Relaxed structures: TaPBr

In TaPBr, every P atom was replaced by N or As. Each began in the structure of TaPBr, and the atoms and the lattice relaxed within its symmetry.

TaNBr (P-3m1), unstable to distortion according to a learned potential, relaxed in PBE+D3(BJ) (VASP):
{"group": "P-3m1", "cell": {"a": 3.208, "c": 23.319}, "sites": [["Br", "2d", "1/3", "2/3", 0.4175], ["Br", "2d", "1/3", "2/3", 0.7224], ["N", "2d", "1/3", "2/3", 0.0427], ["N", "2d", "1/3", "2/3", 0.8467], ["Ta", "1a", 0, 0, 0], ["Ta", "1b", 0, 0, 0.5], ["Ta", "2c", 0, 0, 0.1885]]}

TaAsBr (P-3m1), held on the lattice of TaPBr, relaxed in PBE+D3(BJ) (VASP):
{"group": "P-3m1", "cell": {"a": 3.267, "c": 24.621}, "sites": [["As", "2d", "1/3", "2/3", 0.0729], ["As", "2d", "1/3", "2/3", 0.8414], ["Br", "2d", "1/3", "2/3", 0.4237], ["Br", "2d", "1/3", "2/3", 0.6952], ["Ta", "1a", 0, 0, 0], ["Ta", "1b", 0, 0, 0.5], ["Ta", "2c", 0, 0, 0.2292]]}
